Relaxed structures: Co

Hydrostatic pressure was applied to Co. The atoms and the lattice relaxed at each pressure.

Co (P63/mmc), at 5 GPa, spin-polarized, relaxed in PBEsol:
{"group": "P6_3/mmc", "cell": {"a": 2.442, "c": 3.942}, "sites": [["Co", "2c", "1/3", "2/3", 0.25]]}

Co (P63/mmc), at 10 GPa, spin-polarized, relaxed in PBEsol:
{"group": "P6_3/mmc", "cell": {"a": 2.427, "c": 3.919}, "sites": [["Co", "2c", "1/3", "2/3", 0.25]]}

Co (P63/mmc), at 15 GPa, spin-polarized, relaxed in PBEsol:
{"group": "P6_3/mmc", "cell": {"a": 2.413, "c": 3.898}, "sites": [["Co", "2c", "1/3", "2/3", 0.25]]}

Co (P63/mmc), at 20 GPa, spin-polarized, relaxed in PBEsol:
{"group": "P6_3/mmc", "cell": {"a": 2.4, "c": 3.878}, "sites": [["Co", "2c", "1/3", "2/3", 0.25]]}
